Computed properties of HfIrPtNi (Pmmm)

HfIrPtNi was built from TiIrPtNi (Pmmm) by replacing Ti by Hf.

How was it computed?
Structure relaxed by r2SCAN in our DFT code. Relaxed separately: the hybrid HSE06 (our DFT code), PBEsol (our DFT code) and the machine-learned potential MACE-MPA-0.

Computing times, on virtual CPUs of a shared AMD EPYC server
Method | k-points | One run
r2SCAN (our DFT code) | 10×9×9 | 92 s on 1 CPU
r2SCAN (VASP) | 10×9×9 | not given
PBEsol (our DFT code) | 10×9×9 | 61 s on 1 CPU
r2SCAN+rVV10 (our DFT code) | 10×9×9 | 68 s on 1 CPU
rMS-RPBEl (VASP) | 10×9×9 | not given
HSE06 (our DFT code) | 8×7×7 | 60 s on 6 CPUs
MACE-MPA-0 | n/a | under 1 s on 1 CPU
PBEsol+DMFT (w2dynamics) | 12×12×12 | not given
One run is the wall time to compute the 4-atom cell from scratch, at fixed geometry with those k-points, plus any analysis of its bands, orbitals and charges, which differs between methods. DMFT's k-points and times are for primitive cells, which can have fewer atoms, and one run covers its bands and all the iterations of its loop.

r2SCAN tends to overstate a metal's moments. HSE06 tends to make a metal's bands too wide and its moments too large, so a GGA is often nearer to measurement. The density of states is a broadened average over interpolated bands, and can be 20% or more from the value at the Fermi level itself. The spins were started parallel, and another order may lie lower.

What does the calculation predict?
Property | Method and value
Formation energy (eV/atom) | r2SCAN gives −0.846, HSE06 gives −0.954, PBEsol gives −0.799, MACE-MPA-0 gives −0.829
Spin moment per atom (μB) | r2SCAN gives 0.16, HSE06 gives 0.21, PBEsol gives 0.03
Volume per atom (Å³) | r2SCAN gives 14.80, HSE06 gives 14.98, PBEsol gives 14.55, MACE-MPA-0 gives 15.05
Bulk modulus (GPa) | HSE06 gives 222, PBEsol gives 252, MACE-MPA-0 gives 236
Density of states at E_F (states/eV per atom) | r2SCAN gives 0.42, HSE06 gives 0.19, PBEsol gives 0.79
Shear modulus (GPa) | HSE06 gives 116, PBEsol gives 125, MACE-MPA-0 gives 121

It has no band gap in r2SCAN, and the states at the Fermi level are mainly Ni d and Ir d. It has none in HSE06 either. Dynamical mean-field theory (PBEsol+DMFT in w2dynamics; U = 8.5 eV and J = 0.93 eV on Ni d) describes the paramagnet at 600 K. Such results depend on U and J. The paramagnet is a Fermi liquid. It has a mass enhancement of 1.4 and no large unscreened d moment.

What is known of its stability?
At 0 K, PBEsol finds no imaginary vibration at the zone centre.

Where are the atoms?
The crystal is orthorhombic, Pmmm (No. 47), with a = 3.811 Å, b = 3.878 Å, c = 4.006 Å. Its sites are Hf 1a (0, 0, 0); Ni 1g (0, 1/2, 1/2); Ir 1f (1/2, 1/2, 0); Pt 1d (1/2, 0, 1/2).